Relaxed structures: Zr2CoSi2

A uniaxial stress strained Zr2CoSi2 along [010]. Positive strain is tensile. The atoms and the rest of the lattice relaxed, so that the only stress is the imposed one.

Zr2CoSi2 (C2/m), relaxed in HISS:
{"group": "C2/m", "cell": {"a": 9.853, "b": 3.848, "c": 9.378, "beta": 118.77}, "sites": [["Co", "4i", 0.2268, 0.5, 0.8841], ["Si", "4i", 0.0096, 0.5, 0.3752], ["Si", "4i", 0.145, 0.5, 0.0725], ["Zr", "4i", 0.0007, 0, 0.1752], ["Zr", "4i", 0.1887, 0, 0.6014]]}

Zr2CoSi2 (C2/m), relaxed in HSE06:
{"group": "C2/m", "cell": {"a": 9.89, "b": 3.858, "c": 9.405, "beta": 118.78}, "sites": [["Co", "4i", 0.226, 0.5, 0.8821], ["Si", "4i", 0.01, 0.5, 0.3751], ["Si", "4i", 0.1445, 0.5, 0.0719], ["Zr", "4i", 0.0013, 0, 0.1753], ["Zr", "4i", 0.1883, 0, 0.6012]]}

Zr2CoSi2 (C2/m), -0.8% uniaxial strain along [010], relaxed in r2SCAN:
{"group": "C2/m", "cell": {"a": 9.949, "b": 3.839, "c": 9.457, "beta": 118.65}, "sites": [["Co", "4i", 0.2229, 0.5, 0.8773], ["Si", "4i", 0.0105, 0.5, 0.3763], ["Si", "4i", 0.1439, 0.5, 0.0705], ["Zr", "4i", 0.0017, 0, 0.1747], ["Zr", "4i", 0.189, 0, 0.6023]]}

Zr2CoSi2 (C2/m), -0.8% uniaxial strain along [010], relaxed in PBEsol:
{"group": "C2/m", "cell": {"a": 9.877, "b": 3.818, "c": 9.395, "beta": 118.55}, "sites": [["Co", "4i", 0.2218, 0.5, 0.8743], ["Si", "4i", 0.0123, 0.5, 0.3767], ["Si", "4i", 0.1437, 0.5, 0.07], ["Zr", "4i", 0.0025, 0, 0.1748], ["Zr", "4i", 0.1885, 0, 0.6029]]}

Zr2CoSi2 (C2/m), -0.8% uniaxial strain along [010], relaxed in r2SCAN+rVV10:
{"group": "C2/m", "cell": {"a": 9.928, "b": 3.831, "c": 9.438, "beta": 118.65}, "sites": [["Co", "4i", 0.2228, 0.5, 0.8771], ["Si", "4i", 0.0106, 0.5, 0.3764], ["Si", "4i", 0.1438, 0.5, 0.0705], ["Zr", "4i", 0.0019, 0, 0.1747], ["Zr", "4i", 0.1891, 0, 0.6024]]}

Zr2CoSi2 (C2/m), -0.8% uniaxial strain along [010], relaxed in HISS:
{"group": "C2/m", "cell": {"a": 9.879, "b": 3.818, "c": 9.392, "beta": 118.74}, "sites": [["Co", "4i", 0.226, 0.5, 0.8839], ["Si", "4i", 0.0096, 0.5, 0.3757], ["Si", "4i", 0.1449, 0.5, 0.0726], ["Zr", "4i", 0.0006, 0, 0.1749], ["Zr", "4i", 0.1894, 0, 0.6018]]}

Zr2CoSi2 (C2/m), +0.8% uniaxial strain along [010], relaxed in r2SCAN:
{"group": "C2/m", "cell": {"a": 9.888, "b": 3.901, "c": 9.422, "beta": 118.67}, "sites": [["Co", "4i", 0.2244, 0.5, 0.877], ["Si", "4i", 0.0109, 0.5, 0.3755], ["Si", "4i", 0.1443, 0.5, 0.0703], ["Zr", "4i", 0.0017, 0, 0.175], ["Zr", "4i", 0.1874, 0, 0.6013]]}

Zr2CoSi2 (C2/m), +0.8% uniaxial strain along [010], relaxed in PBEsol:
{"group": "C2/m", "cell": {"a": 9.815, "b": 3.88, "c": 9.357, "beta": 118.54}, "sites": [["Co", "4i", 0.2233, 0.5, 0.8741], ["Si", "4i", 0.0126, 0.5, 0.3758], ["Si", "4i", 0.1443, 0.5, 0.0699], ["Zr", "4i", 0.0023, 0, 0.175], ["Zr", "4i", 0.1869, 0, 0.6018]]}

Zr2CoSi2 (C2/m), +0.8% uniaxial strain along [010], relaxed in r2SCAN+rVV10:
{"group": "C2/m", "cell": {"a": 9.868, "b": 3.892, "c": 9.402, "beta": 118.65}, "sites": [["Co", "4i", 0.2243, 0.5, 0.8768], ["Si", "4i", 0.0109, 0.5, 0.3756], ["Si", "4i", 0.1443, 0.5, 0.0704], ["Zr", "4i", 0.0018, 0, 0.175], ["Zr", "4i", 0.1876, 0, 0.6014]]}

Zr2CoSi2 (C2/m), +0.8% uniaxial strain along [010], relaxed in HISS:
{"group": "C2/m", "cell": {"a": 9.827, "b": 3.88, "c": 9.36, "beta": 118.79}, "sites": [["Co", "4i", 0.2277, 0.5, 0.8843], ["Si", "4i", 0.0097, 0.5, 0.3748], ["Si", "4i", 0.145, 0.5, 0.0724], ["Zr", "4i", 0.0008, 0, 0.1755], ["Zr", "4i", 0.188, 0, 0.6008]]}

Zr2CoSi2 (C2/m), +1.6% uniaxial strain along [010], relaxed in r2SCAN:
{"group": "C2/m", "cell": {"a": 9.859, "b": 3.932, "c": 9.405, "beta": 118.68}, "sites": [["Co", "4i", 0.2251, 0.5, 0.8767], ["Si", "4i", 0.011, 0.5, 0.3751], ["Si", "4i", 0.1445, 0.5, 0.0701], ["Zr", "4i", 0.0017, 0, 0.1752], ["Zr", "4i", 0.1867, 0, 0.6008]]}

Zr2CoSi2 (C2/m), +1.6% uniaxial strain along [010], relaxed in PBEsol:
{"group": "C2/m", "cell": {"a": 9.785, "b": 3.911, "c": 9.339, "beta": 118.53}, "sites": [["Co", "4i", 0.2241, 0.5, 0.8739], ["Si", "4i", 0.0127, 0.5, 0.3754], ["Si", "4i", 0.1446, 0.5, 0.0699], ["Zr", "4i", 0.0022, 0, 0.1751], ["Zr", "4i", 0.1861, 0, 0.6013]]}

Zr2CoSi2 (C2/m), +1.6% uniaxial strain along [010], relaxed in r2SCAN+rVV10:
{"group": "C2/m", "cell": {"a": 9.839, "b": 3.923, "c": 9.385, "beta": 118.66}, "sites": [["Co", "4i", 0.225, 0.5, 0.8766], ["Si", "4i", 0.0111, 0.5, 0.3752], ["Si", "4i", 0.1445, 0.5, 0.0702], ["Zr", "4i", 0.0018, 0, 0.1752], ["Zr", "4i", 0.1869, 0, 0.6009]]}

Zr2CoSi2 (C2/m), +1.6% uniaxial strain along [010], relaxed in HISS:
{"group": "C2/m", "cell": {"a": 9.802, "b": 3.911, "c": 9.345, "beta": 118.8}, "sites": [["Co", "4i", 0.2286, 0.5, 0.8846], ["Si", "4i", 0.0098, 0.5, 0.3743], ["Si", "4i", 0.1452, 0.5, 0.0723], ["Zr", "4i", 0.0009, 0, 0.1758], ["Zr", "4i", 0.1873, 0, 0.6003]]}

Zr2CoSi2 (C2/m), +1.6% uniaxial strain along [010], relaxed in HSE06:
{"group": "C2/m", "cell": {"a": 9.837, "b": 3.919, "c": 9.372, "beta": 118.84}, "sites": [["Co", "4i", 0.2277, 0.5, 0.8822], ["Si", "4i", 0.0103, 0.5, 0.3741], ["Si", "4i", 0.1447, 0.5, 0.0714], ["Zr", "4i", 0.0018, 0, 0.176], ["Zr", "4i", 0.1866, 0, 0.6002]]}

Zr2CoSi2 (C2/m), +1.6% uniaxial strain along [010], other dimensions held, relaxed in r2SCAN:
{"group": "C2/m", "cell": {"a": 9.918, "b": 3.932, "c": 9.439, "beta": 118.66}, "sites": [["Co", "4i", 0.2249, 0.5, 0.8773], ["Si", "4i", 0.0108, 0.5, 0.3751], ["Si", "4i", 0.1445, 0.5, 0.0703], ["Zr", "4i", 0.0014, 0, 0.1748], ["Zr", "4i", 0.187, 0, 0.601]]}

Zr2CoSi2 (C2/m), +1.6% uniaxial strain along [010], other dimensions held, relaxed in PBEsol:
{"group": "C2/m", "cell": {"a": 9.846, "b": 3.911, "c": 9.376, "beta": 118.54}, "sites": [["Co", "4i", 0.2238, 0.5, 0.8743], ["Si", "4i", 0.0124, 0.5, 0.3754], ["Si", "4i", 0.1447, 0.5, 0.07], ["Zr", "4i", 0.002, 0, 0.1748], ["Zr", "4i", 0.1864, 0, 0.6015]]}

Zr2CoSi2 (C2/m), +1.6% uniaxial strain along [010], other dimensions held, relaxed in r2SCAN+rVV10:
{"group": "C2/m", "cell": {"a": 9.898, "b": 3.923, "c": 9.42, "beta": 118.65}, "sites": [["Co", "4i", 0.2248, 0.5, 0.8771], ["Si", "4i", 0.0109, 0.5, 0.3752], ["Si", "4i", 0.1445, 0.5, 0.0704], ["Zr", "4i", 0.0015, 0, 0.1748], ["Zr", "4i", 0.1872, 0, 0.6011]]}

Zr2CoSi2 (C2/m), +1.6% uniaxial strain along [010], other dimensions held, relaxed in HISS:
{"group": "C2/m", "cell": {"a": 9.851, "b": 3.911, "c": 9.377, "beta": 118.76}, "sites": [["Co", "4i", 0.2283, 0.5, 0.8848], ["Si", "4i", 0.0098, 0.5, 0.3745], ["Si", "4i", 0.1453, 0.5, 0.0725], ["Zr", "4i", 0.0005, 0, 0.1754], ["Zr", "4i", 0.1876, 0, 0.6005]]}
